Relaxed structures: PdPt3Ge2

In PdPt3Ge2, a fraction x of the Pd atoms was replaced by Ni. Every composition used one cell of 12 atoms with 2 of these sites, and the atoms and the lattice relaxed.

PdPt3Ge2 (Pmc21), relaxed in PBEsol (our DFT code):
{"group": "Pmc2_1", "cell": {"a": 3.667, "b": 7.624, "c": 6.553}, "sites": [["Ge", "2a", 0, 0.3674, 0.2077], ["Ge", "2b", 0.5, 0.1289, 0.7095], ["Pd", "2a", 0, 0.0872, 0.0021], ["Pt", "2a", 0, 0.3352, 0.5915], ["Pt", "2b", 0.5, 0.1684, 0.3305], ["Pt", "2b", 0.5, 0.3964, 0.9261]]}

PdPt3Ge2 (Pmc21), relaxed in SOGGA (VASP):
{"group": "Pmc2_1", "cell": {"a": 3.672, "b": 7.569, "c": 6.506}, "sites": [["Ge", "2a", 0, 0.3698, 0.208], ["Ge", "2b", 0.5, 0.1271, 0.7099], ["Pd", "2a", 0, 0.0868, 0.0009], ["Pt", "2a", 0, 0.3309, 0.5944], ["Pt", "2b", 0.5, 0.1721, 0.3282], ["Pt", "2b", 0.5, 0.3998, 0.9259]]}

PdPt3Ge2 (Pmc21), relaxed in r2SCAN+rVV10 (our DFT code):
{"group": "Pmc2_1", "cell": {"a": 3.715, "b": 7.577, "c": 6.545}, "sites": [["Ge", "2a", 0, 0.3671, 0.2085], ["Ge", "2b", 0.5, 0.1294, 0.7075], ["Pd", "2a", 0, 0.0857, 0.0002], ["Pt", "2a", 0, 0.3337, 0.5932], ["Pt", "2b", 0.5, 0.1701, 0.3285], ["Pt", "2b", 0.5, 0.3943, 0.9295]]}

PdPt3Ge2 (Pmc21), relaxed in HSE06 (our DFT code):
{"group": "Pmc2_1", "cell": {"a": 3.715, "b": 7.556, "c": 6.569}, "sites": [["Ge", "2a", 0, 0.3687, 0.2089], ["Ge", "2b", 0.5, 0.1283, 0.7083], ["Pd", "2a", 0, 0.0869, 0.0002], ["Pt", "2a", 0, 0.3311, 0.5945], ["Pt", "2b", 0.5, 0.1724, 0.3283], ["Pt", "2b", 0.5, 0.3982, 0.9272]]}

PdPt3Ge2 (Pmc21), relaxed in optB88-vdW (SIESTA):
{"group": "Pmc2_1", "cell": {"a": 3.735, "b": 7.826, "c": 6.643}, "sites": [["Ge", "2a", 0, 0.3651, 0.2056], ["Ge", "2b", 0.5, 0.1304, 0.7111], ["Pd", "2a", 0, 0.0834, 0.0019], ["Pt", "2a", 0, 0.337, 0.5918], ["Pt", "2b", 0.5, 0.1676, 0.3303], ["Pt", "2b", 0.5, 0.3972, 0.9268]]}

NiPdPt6Ge4 (Pm), relaxed in SOGGA (VASP) (doubtful: it relaxed to a cell whose proportions differ from the given one's by over 8%):
{"group": "Pm", "cell": {"a": 6.735, "b": 3.271, "c": 8.023, "beta": 91.02}, "sites": [["Ge", "1a", 0.2906, 0, 0.3625], ["Ge", "1a", 0.7912, 0, 0.6373], ["Ge", "1b", 0.2921, 0.5, 0.8689], ["Ge", "1b", 0.7877, 0.5, 0.1337], ["Ni", "1a", 0.9942, 0, 0.8962], ["Pd", "1a", 0.4875, 0, 0.0958], ["Pt", "1a", 0.4222, 0, 0.6471], ["Pt", "1a", 0.9262, 0, 0.3558], ["Pt", "1b", 0.0774, 0.5, 0.6198], ["Pt", "1b", 0.1466, 0.5, 0.1395], ["Pt", "1b", 0.5833, 0.5, 0.3917], ["Pt", "1b", 0.6661, 0.5, 0.8516]]}

NiPdPt6Ge4 (Pm), relaxed in r2SCAN+rVV10 (our DFT code):
{"group": "Pm", "cell": {"a": 6.577, "b": 3.544, "c": 7.785, "beta": 91.17}, "sites": [["Ge", "1a", 0.2919, 0, 0.3617], ["Ge", "1a", 0.7924, 0, 0.6394], ["Ge", "1b", 0.293, 0.5, 0.8683], ["Ge", "1b", 0.7888, 0.5, 0.1349], ["Ni", "1a", 0.005, 0, 0.9005], ["Pd", "1a", 0.4944, 0, 0.0875], ["Pt", "1a", 0.4131, 0, 0.6565], ["Pt", "1a", 0.9168, 0, 0.3482], ["Pt", "1b", 0.0666, 0.5, 0.6184], ["Pt", "1b", 0.1561, 0.5, 0.1494], ["Pt", "1b", 0.5725, 0.5, 0.3923], ["Pt", "1b", 0.6746, 0.5, 0.8428]]}

NiPdPt6Ge4 (Pm), relaxed in HSE06 (our DFT code):
{"group": "Pm", "cell": {"a": 6.574, "b": 3.611, "c": 7.646, "beta": 90.61}, "sites": [["Ge", "1a", 0.2928, 0, 0.3651], ["Ge", "1a", 0.7953, 0, 0.6368], ["Ge", "1b", 0.2902, 0.5, 0.87], ["Ge", "1b", 0.7921, 0.5, 0.129], ["Ni", "1a", 0.9932, 0, 0.9109], ["Pd", "1a", 0.4969, 0, 0.0854], ["Pt", "1a", 0.4093, 0, 0.6638], ["Pt", "1a", 0.912, 0, 0.3391], ["Pt", "1b", 0.07, 0.5, 0.6121], ["Pt", "1b", 0.1631, 0.5, 0.159], ["Pt", "1b", 0.5749, 0.5, 0.3952], ["Pt", "1b", 0.6755, 0.5, 0.8334]]}

NiPdPt6Ge4 (Pm), relaxed in optB88-vdW (SIESTA):
{"group": "Pm", "cell": {"a": 6.76, "b": 3.474, "c": 8.133, "beta": 91.58}, "sites": [["Ge", "1a", 0.2911, 0, 0.3585], ["Ge", "1a", 0.7943, 0, 0.6435], ["Ge", "1b", 0.2931, 0.5, 0.8661], ["Ge", "1b", 0.783, 0.5, 0.1402], ["Ni", "1a", 0.0094, 0, 0.8959], ["Pd", "1a", 0.4882, 0, 0.0888], ["Pt", "1a", 0.4186, 0, 0.6493], ["Pt", "1a", 0.9201, 0, 0.3553], ["Pt", "1b", 0.0727, 0.5, 0.6153], ["Pt", "1b", 0.1472, 0.5, 0.1404], ["Pt", "1b", 0.5752, 0.5, 0.3949], ["Pt", "1b", 0.6723, 0.5, 0.8518]]}

NiPt3Ge2 (Pmc21), relaxed in PBEsol (our DFT code):
{"group": "Pmc2_1", "cell": {"a": 3.254, "b": 8.056, "c": 6.706}, "sites": [["Ge", "2a", 0, 0.3572, 0.2073], ["Ge", "2b", 0.5, 0.1325, 0.7098], ["Ni", "2a", 0, 0.0988, 0.0088], ["Pt", "2a", 0, 0.3578, 0.5742], ["Pt", "2b", 0.5, 0.1394, 0.344], ["Pt", "2b", 0.5, 0.3787, 0.9234]]}

NiPt3Ge2 (Pmc21), relaxed in SOGGA (VASP) (doubtful: it relaxed to a cell whose proportions differ from the given one's by over 8%):
{"group": "Pmc2_1", "cell": {"a": 3.164, "b": 8.081, "c": 6.762}, "sites": [["Ge", "2a", 0, 0.3595, 0.2085], ["Ge", "2b", 0.5, 0.1309, 0.7089], ["Ni", "2a", 0, 0.099, 0.0119], ["Pt", "2a", 0, 0.3581, 0.5726], ["Pt", "2b", 0.5, 0.139, 0.3448], ["Pt", "2b", 0.5, 0.3776, 0.9208]]}

NiPt3Ge2 (Pmc21), relaxed in HSE06 (our DFT code):
{"group": "Pmc2_1", "cell": {"a": 3.385, "b": 7.952, "c": 6.606}, "sites": [["Ge", "2a", 0, 0.3576, 0.2085], ["Ge", "2b", 0.5, 0.1326, 0.7092], ["Ni", "2a", 0, 0.0953, 0.0007], ["Pt", "2a", 0, 0.3529, 0.5809], ["Pt", "2b", 0.5, 0.1448, 0.3383], ["Pt", "2b", 0.5, 0.3804, 0.9298]]}
